Relaxed structures: HfTiN2

In HfTiN2, one Hf atom in 8 was replaced by Mo, Ta or Bi. All runs used one cell of 32 atoms, in which the atoms and the lattice relaxed.

Mo substituting for Hf in HfTiN2 (P4/mmm), 1 in 8, relaxed in PBEsol (VASP):
{"group": "I4/mmm", "cell": {"a": 8.722, "c": 8.7}, "sites": [["Hf", "2a", 0, 0, 0], ["Hf", "4c", 0, 0.5, 0], ["Hf", "8h", 0.2476, 0.2476, 0.5], ["Mo", "2b", 0, 0, 0.5], ["N", "4d", 0, 0.5, 0.25], ["N", "4e", 0, 0, 0.2498], ["N", "8f", 0.25, 0.25, 0.25], ["N", "8i", 0, 0.2499, 0], ["N", "8j", 0, 0.2516, 0.5], ["Ti", "16n", 0, 0.247, 0.2512]]}

Ta substituting for Hf in HfTiN2 (P4/mmm), 1 in 8, relaxed in PBEsol (VASP):
{"group": "I4/mmm", "cell": {"a": 8.732, "c": 8.714}, "sites": [["Hf", "2a", 0, 0, 0], ["Hf", "4c", 0, 0.5, 0], ["Hf", "8h", 0.2487, 0.2487, 0.5], ["N", "4d", 0, 0.5, 0.25], ["N", "4e", 0, 0, 0.2512], ["N", "8f", 0.25, 0.25, 0.25], ["N", "8i", 0, 0.2497, 0], ["N", "8j", 0, 0.2498, 0.5], ["Ta", "2b", 0, 0, 0.5], ["Ti", "16n", 0, 0.2486, 0.2512]]}

Bi substituting for Hf in HfTiN2 (P4/mmm), 1 in 8, relaxed in PBEsol (VASP):
{"group": "I4/mmm", "cell": {"a": 8.846, "c": 8.801}, "sites": [["Bi", "2b", 0, 0, 0.5], ["Hf", "2a", 0, 0, 0], ["Hf", "4c", 0, 0.5, 0], ["Hf", "8h", 0.247, 0.247, 0], ["N", "4d", 0, 0.5, 0.25], ["N", "4e", 0, 0, 0.2405], ["N", "8f", 0.25, 0.25, 0.25], ["N", "8i", 0, 0.2506, 0], ["N", "8j", 0, 0.2592, 0.5], ["Ti", "16n", 0, 0.2594, 0.2434]]}
